Crystal record: SrPbTi2O6 (I-42m)

SrPbTi2O6 was built from SrCaTi2O6 (I-42m; itself made from SrTiO3 by substitution) by replacing Ca by Pb.

Our DFT code relaxed the cell in PBE, with our DFT code's soft PAW datasets, plane waves to 420 eV, Gaussian smearing of 0.02 eV. That geometry also served for the hybrid HSE06 (our DFT code) and local-orbital PBE+U (SIESTA; U = 3 eV on Ti 3d).

Computing times, on virtual CPUs of a shared Intel Xeon (Granite Rapids) server
Method | k-points | One run
PBE (our DFT code) | 6×6×6 | 24 s on 1 CPU
PBE+U (SIESTA) | 6×6×6 | not given
mBJ (VASP) | 6×6×6 | not given
HSE06 (our DFT code) | 3×3×3 | 28 s on 2 CPUs
One run is the wall time to compute the 10-atom cell from scratch, at fixed geometry with those k-points, plus any analysis of its bands, orbitals and charges, which differs between methods.

A machine-learned potential finds that this structure, once disturbed, distorts and gains at least 11 meV per atom. The HSE06 k-mesh misses a band edge, which was reached by a step of 0.19 eV along the PBE bands. Spin-orbit coupling is left out of the properties listed below, though the crystal holds Pb.

data_SrPbTi2O6
_symmetry_space_group_name_H-M 'I-42m'
_symmetry_Int_Tables_number 121
_cell_length_a 5.581
_cell_length_b 5.581
_cell_length_c 7.92
_cell_angle_alpha 90
_cell_angle_beta 90
_cell_angle_gamma 90
loop_
_atom_site_label
_atom_site_fract_x
_atom_site_fract_y
_atom_site_fract_z
O1 0.2682 0.2682 0.2493
O2 0 0.5 0
Pb1 0 0 0
Ti1 0 0.5 0.25
Sr1 0 0 0.5

Ti has 6 O at 1.98 Å.

Band gap (eV): PBE gives 1.95, HSE06 gives 3.13, PBE+U gives 2.30
Formation energy (eV/atom): PBE gives −2.707
Volume per atom (Å³): PBE gives 12.33
Highest TO phonon at Γ (cm⁻¹): PBE gives 775

In PBE the gap is nearly direct; the valence edge is mainly O p; the conduction edge is mainly Ti d.

At 0 K, PBE finds it unstable, with imaginary vibration at the zone centre (down to 170i cm⁻¹).